Relaxed structures: SnGe4Se4Te

Films of SnGe4Se4Te with (11-20) faces were cut to different thicknesses. Each has the bulk's composition, and bare surfaces. Indices refer to the conventional cell of the ordered crystal (R3m). The in-plane lattice was held at the bulk's, and all atoms relaxed.

SnGe4Se4Te (R3m), relaxed in PBEsol:
{"group": "R3m", "cell": {"a": 4.018, "c": 50.641}, "sites": [["Ge", "3a", 0, 0, 0.2032], ["Ge", "3a", 0, 0, 0.5997], ["Ge", "3a", 0, 0, 0.8068], ["Ge", "3a", 0, 0, 0.9959], ["Se", "3a", 0, 0, 0.1042], ["Se", "3a", 0, 0, 0.2933], ["Se", "3a", 0, 0, 0.5003], ["Se", "3a", 0, 0, 0.8968], ["Sn", "3a", 0, 0, 0.4058], ["Te", "3a", 0, 0, 0.6939]]}

The (11-20) surface of SnGe4Se4Te (R3m), 4.0 Å film, relaxed in HSE06:
20
Lattice="17.9654 0.1202 0 -0.9509 6.9174 0 0 0 15.0092" pbc="T T F"
Sn 14.334 0.933 6.427
Te 15.4 5.707 6.441
Ge 7.001 1.952 6.604
Ge 10.115 4.78 6.57
Ge 2.944 6.054 6.618
Se 1.618 1.486 6.797
Ge -0.18 3.305 6.763
Se 8.756 0.166 6.888
Se 4.698 4.25 6.865
Se 11.878 3.035 7.013
Se 11.402 6.494 7.996
Se 5.174 0.791 8.145
Se 8.281 3.625 8.122
Se 1.143 4.945 8.213
Ge -0.655 6.764 8.246
Ge 10.59 1.321 8.439
Ge 3.42 2.596 8.391
Ge 6.525 5.41 8.405
Te 15.875 2.249 8.568
Sn 13.859 4.392 8.582

The (11-20) surface of SnGe4Se4Te (R3m), 4.0 Å film, relaxed in PBEsol:
20
Lattice="17.0385 0.0002 0 -0.9479 6.8955 0 0 0 15.0092" pbc="T T F"
Sn 13.607 0.941 6.427
Te 14.64 5.594 6.36
Se 1.587 1.446 6.596
Ge 9.497 4.699 6.563
Ge 6.519 1.838 6.65
Se 4.452 4.115 6.702
Ge 2.667 6.041 6.709
Ge -0.208 3.391 6.837
Se 8.334 0.011 6.854
Se 11.313 2.955 7.042
Se 10.839 6.403 7.967
Se 7.86 3.459 8.155
Ge -0.682 6.839 8.172
Se 4.926 0.667 8.307
Ge 3.141 2.594 8.301
Ge 9.971 1.251 8.446
Se 1.113 4.894 8.413
Ge 6.045 5.286 8.359
Te 15.114 2.146 8.649
Sn 13.133 4.389 8.582

The (11-20) surface of SnGe4Se4Te (R3m), 4.0 Å film, relaxed in r2SCAN:
20
Lattice="18.2707 0.1636 0 -0.9503 6.9131 0 0 0 15.0092" pbc="T T F"
Sn 14.597 0.971 6.417
Te 15.637 5.725 6.426
Ge 7.151 1.976 6.603
Ge 10.331 4.806 6.569
Ge 3.031 6.045 6.607
Se 1.623 1.487 6.844
Ge -0.178 3.265 6.772
Se 8.896 0.214 6.912
Se 4.772 4.271 6.901
Se 12.08 3.084 7.038
Se 11.605 6.54 7.971
Se 5.248 0.815 8.108
Se 8.421 3.67 8.097
Se 1.148 4.944 8.165
Ge -0.653 6.722 8.237
Ge 10.806 1.35 8.44
Ge 3.506 2.589 8.402
Ge 6.676 5.432 8.406
Te 16.112 2.269 8.584
Sn 14.122 4.428 8.592

The (11-20) surface of SnGe4Se4Te (R3m), 6.0 Å film, relaxed in HSE06:
30
Lattice="17.9654 0.1202 0 -0.9509 6.9174 0 0 0 17.0184" pbc="T T F"
Te 15.879 5.622 6.388
Sn 13.824 0.833 6.456
Se 2.04 1.304 6.631
Se 12.246 2.797 6.553
Se 5.119 4.111 6.619
Se 8.191 6.915 6.635
Ge 6.661 2.381 6.702
Ge -0.454 3.591 6.732
Ge 9.702 5.151 6.674
Ge 2.625 6.478 6.734
Se 5.291 0.676 8.509
Ge 10.445 1.328 8.509
Te 15.868 1.96 8.509
Ge 3.288 2.635 8.509
Se 8.374 3.478 8.509
Sn 13.672 4.135 8.509
Se 1.204 4.758 8.509
Ge 6.382 5.432 8.509
Se 11.408 6.201 8.509
Ge -0.755 6.788 8.509
Ge 6.661 2.381 10.316
Ge -0.454 3.591 10.286
Ge 9.702 5.151 10.344
Ge 2.625 6.478 10.285
Se 2.04 1.304 10.387
Se 5.119 4.111 10.399
Se 8.191 6.915 10.383
Se 12.246 2.797 10.465
Sn 13.824 0.833 10.562
Te 15.879 5.622 10.63

The (11-20) surface of SnGe4Se4Te (R3m), 6.0 Å film, relaxed in PBEsol:
30
Lattice="17.0385 0.0002 0 -0.9479 6.8955 0 0 0 17.0184" pbc="T T F"
Sn 13.088 0.701 6.396
Te 14.942 5.439 6.401
Se 11.466 2.672 6.587
Se 4.713 3.999 6.641
Se 1.836 1.217 6.654
Ge 6.351 2.326 6.691
Ge -0.435 3.529 6.746
Ge 9.202 5.069 6.651
Ge 2.499 6.407 6.745
Se 7.609 6.794 6.656
Se 5.137 0.708 8.509
Ge 9.966 1.408 8.509
Te 15.055 1.826 8.509
Ge 3.18 2.718 8.509
Se 8.028 3.482 8.509
Sn 12.993 4.092 8.509
Se 1.21 4.754 8.509
Ge 6.089 5.513 8.509
Se 10.858 6.152 8.509
Ge -0.682 6.82 8.509
Ge 6.351 2.326 10.327
Ge -0.435 3.529 10.272
Ge 2.499 6.407 10.273
Se 1.836 1.217 10.364
Se 11.466 2.672 10.431
Se 4.713 3.999 10.377
Ge 9.202 5.069 10.367
Se 7.609 6.794 10.362
Sn 13.088 0.701 10.622
Te 14.942 5.439 10.617

The (11-20) surface of SnGe4Se4Te (R3m), 6.0 Å film, relaxed in r2SCAN:
30
Lattice="18.2707 0.1636 0 -0.9503 6.9131 0 0 0 17.0184" pbc="T T F"
Te 16.204 5.655 6.386
Sn 14.062 0.85 6.475
Se 12.541 2.857 6.525
Se 2.128 1.32 6.624
Se 5.26 4.134 6.615
Se 8.393 6.947 6.628
Ge 6.786 2.392 6.712
Ge -0.437 3.569 6.728
Ge 9.889 5.17 6.688
Ge 2.693 6.477 6.737
Se 5.356 0.619 8.509
Ge 10.519 1.384 8.509
Te 16.132 2.002 8.509
Ge 3.236 2.696 8.509
Se 8.498 3.437 8.509
Sn 13.87 4.196 8.509
Se 1.208 4.694 8.509
Ge 6.395 5.492 8.509
Se 11.597 6.184 8.509
Ge -0.872 6.826 8.509
Ge 6.786 2.392 10.306
Ge -0.437 3.569 10.291
Ge 9.889 5.17 10.33
Ge 2.693 6.477 10.282
Se 2.128 1.32 10.394
Se 5.26 4.134 10.403
Se 8.393 6.947 10.39
Sn 14.062 0.85 10.543
Se 12.541 2.857 10.493
Te 16.204 5.655 10.632

The (11-20) surface of SnGe4Se4Te (R3m), 8.0 Å film, relaxed in HSE06:
40
Lattice="17.9654 0.1202 0 -0.9509 6.9174 0 0 0 19.0276" pbc="T T F"
Te 15.743 5.623 6.321
Sn 13.961 0.846 6.433
Ge -0.328 3.563 6.53
Ge 6.707 2.281 6.6
Se 12.047 2.726 6.551
Ge 9.792 5.073 6.636
Ge 2.677 6.392 6.597
Se 1.938 1.304 6.676
Se 4.986 4.082 6.705
Se 8.06 6.869 6.684
Ge 0.108 0.001 8.213
Se 5.445 0.627 8.178
Ge 10.34 1.54 8.229
Se 8.536 3.43 8.185
Sn 13.575 4.267 8.242
Se 1.376 4.737 8.174
Te 16.135 2.122 8.292
Ge 3.186 2.866 8.279
Ge 6.281 5.667 8.288
Se 11.616 6.238 8.267
Ge 6.756 2.208 10.74
Te 15.659 5.581 10.735
Ge 2.711 6.325 10.749
Sn 14.05 0.808 10.785
Se 12.092 2.779 10.761
Ge -0.367 3.459 10.815
Se 4.97 4.086 10.85
Ge 9.864 4.999 10.799
Se 8.06 6.889 10.843
Se 1.852 1.279 10.853
Se 5.461 0.623 12.323
Se 8.536 3.41 12.343
Ge 10.267 1.615 12.392
Ge 3.153 2.933 12.431
Se 1.462 4.763 12.352
Ge 6.231 5.739 12.428
Ge 0.147 0.104 12.497
Se 11.572 6.185 12.477
Sn 13.485 4.305 12.594
Te 16.218 2.165 12.707

The (11-20) surface of SnGe4Se4Te (R3m), 8.0 Å film, relaxed in PBEsol:
40
Lattice="17.0385 0.0002 0 -0.9479 6.8955 0 0 0 19.0276" pbc="T T F"
Te 14.859 5.484 6.255
Sn 13.245 0.711 6.517
Se 11.332 2.653 6.475
Se 1.788 1.308 6.584
Se 4.652 4.058 6.616
Se 7.544 6.813 6.605
Ge -0.27 3.552 6.697
Ge 6.386 2.204 6.762
Ge 9.28 4.954 6.766
Ge 2.542 6.315 6.768
Ge 9.841 1.422 8.231
Sn 12.906 4.154 8.187
Ge -0.756 6.893 8.17
Ge 3.085 2.813 8.272
Ge 5.986 5.568 8.277
Se 5.108 0.631 8.422
Te 15.236 1.997 8.427
Se 8.014 3.4 8.426
Se 1.243 4.757 8.435
Se 10.899 6.166 8.442
Se 1.717 1.31 10.592
Se 11.373 2.718 10.586
Se 4.634 4.079 10.606
Te 14.762 5.445 10.6
Se 7.54 6.847 10.602
Sn 13.38 0.707 10.84
Ge 6.46 2.12 10.751
Ge 9.367 4.869 10.796
Ge 2.611 6.261 10.755
Ge -0.282 3.446 10.857
Ge 0.203 0.104 12.33
Ge 9.754 1.506 12.261
Ge 3.016 2.868 12.259
Ge 5.912 5.652 12.266
Se 5.126 0.61 12.412
Se 8.018 3.365 12.423
Se 1.314 4.756 12.443
Sn 12.771 4.158 12.51
Se 10.858 6.1 12.552
Te 15.333 2.037 12.772

The (11-20) surface of SnGe4Se4Te (R3m), 8.0 Å film, relaxed in r2SCAN:
40
Lattice="18.2707 0.1636 0 -0.9503 6.9131 0 0 0 19.0276" pbc="T T F"
Te 16.053 5.664 6.333
Sn 14.197 0.879 6.438
Ge -0.339 3.559 6.503
Ge 6.814 2.306 6.58
Se 12.279 2.748 6.576
Ge 9.968 5.117 6.639
Ge 2.722 6.403 6.575
Se 2.001 1.301 6.731
Se 8.235 6.881 6.728
Se 5.103 4.086 6.755
Se 5.556 0.63 8.135
Se 8.71 3.448 8.142
Se 1.416 4.723 8.13
Ge 10.497 1.583 8.242
Ge -0.889 6.898 8.248
Te 16.431 2.167 8.286
Ge 3.212 2.878 8.309
Sn 13.782 4.283 8.275
Ge 6.371 5.69 8.314
Se 11.864 6.273 8.279
Ge 6.846 2.233 10.714
Se 12.339 2.817 10.749
Te 15.956 5.624 10.742
Ge 2.737 6.335 10.719
Sn 14.258 0.826 10.752
Ge -0.414 3.441 10.779
Ge 10.022 5.039 10.785
Se 1.891 1.267 10.897
Se 5.081 4.087 10.893
Se 8.235 6.905 10.886
Se 5.578 0.629 12.273
Se 8.71 3.424 12.3
Se 1.526 4.757 12.296
Ge 10.444 1.661 12.388
Ge 6.339 5.763 12.448
Ge 0.136 0.102 12.525
Ge 3.197 2.946 12.452
Se 11.804 6.204 12.452
Sn 13.721 4.335 12.59
Te 16.528 2.208 12.695
